Relaxed structures: SnGe7

One point defect at a time was put into SnGe7: Sn-on-Ge antisite (site 2 of 3); Ge vacancy (site 3 of 3); Sn vacancy. The perfect cell has 32 atoms. Its lattice was held, and the atoms relaxed.

A neutral Sn-on-Ge antisite (site 2 of 3) in SnGe7 (I-42m), 32-atom cell, relaxed in PBE (GPAW):
32
Lattice="5.8823 5.8823 0 -5.8823 5.8823 0 0 -5.8823 11.7331" pbc="T T T"
Sn 2.998 2.998 0.084
Ge 5.819 5.819 0.085
Ge -1.438 1.402 1.539
Ge -4.481 4.444 1.539
Ge 1.395 4.509 1.536
Ge -1.373 7.278 1.536
Ge -0.011 2.947 2.92
Ge -2.936 5.872 2.92
Ge 2.918 5.898 2.971
Ge 0.015 8.8 2.971
Ge 1.541 1.541 4.3
Ge -1.538 4.345 4.354
Ge 4.341 4.341 4.351
Ge 1.539 7.421 4.402
Sn 0.018 0.018 5.823
Ge 2.922 2.922 5.83
Ge -2.933 2.949 5.881
Sn -0.007 5.875 5.886
Ge 1.541 -1.505 7.356
Ge -1.505 1.541 7.356
Ge 4.315 1.543 7.359
Ge 1.543 4.315 7.359
Ge -0.057 -2.875 8.722
Ge -2.875 -0.057 8.722
Ge 2.939 0.006 8.807
Ge 0.006 2.939 8.807
Ge -1.398 -1.398 10.208
Sn -4.482 1.4 10.217
Ge 1.404 1.404 10.218
Ge -1.405 4.477 10.225
Ge 0.005 0.005 11.725
Sn 2.942 2.942 11.722

A neutral Ge vacancy (site 3 of 3) in SnGe7 (I-42m), 32-atom cell, relaxed in PBE (GPAW):
{"group": "I-4m2", "cell": {"a": 8.319, "c": 23.466}, "sites": [["Ge", "2b", 0, 0, 0.5], ["Ge", "2c", 0, 0.5, 0.25], ["Ge", "2d", 0, 0.5, 0.75], ["Ge", "8i", 0, 0.193, 0.9448], ["Ge", "8i", 0, 0.2442, 0.4357], ["Ge", "8i", 0, 0.2608, 0.1854], ["Ge", "8i", 0, 0.2647, 0.6827], ["Ge", "16j", 0.2419, 0.2461, 0.8782], ["Sn", "4e", 0, 0, 0.2524], ["Sn", "4f", 0, 0.5, 0.5066]]}

A neutral Sn vacancy in SnGe7 (I-42m), 32-atom cell, relaxed in PBE (GPAW):
{"group": "I-4m2", "cell": {"a": 8.319, "c": 23.466}, "sites": [["Ge", "4e", 0, 0, 0.2536], ["Ge", "4f", 0, 0.5, 0.5003], ["Ge", "8i", 0, 0.2323, 0.9477], ["Ge", "8i", 0, 0.2358, 0.1859], ["Ge", "8i", 0, 0.2443, 0.6819], ["Ge", "8i", 0, 0.2645, 0.4339], ["Ge", "16j", 0.2399, 0.2451, 0.8784], ["Sn", "2b", 0, 0, 0.5], ["Sn", "2c", 0, 0.5, 0.25], ["Sn", "2d", 0, 0.5, 0.75]]}
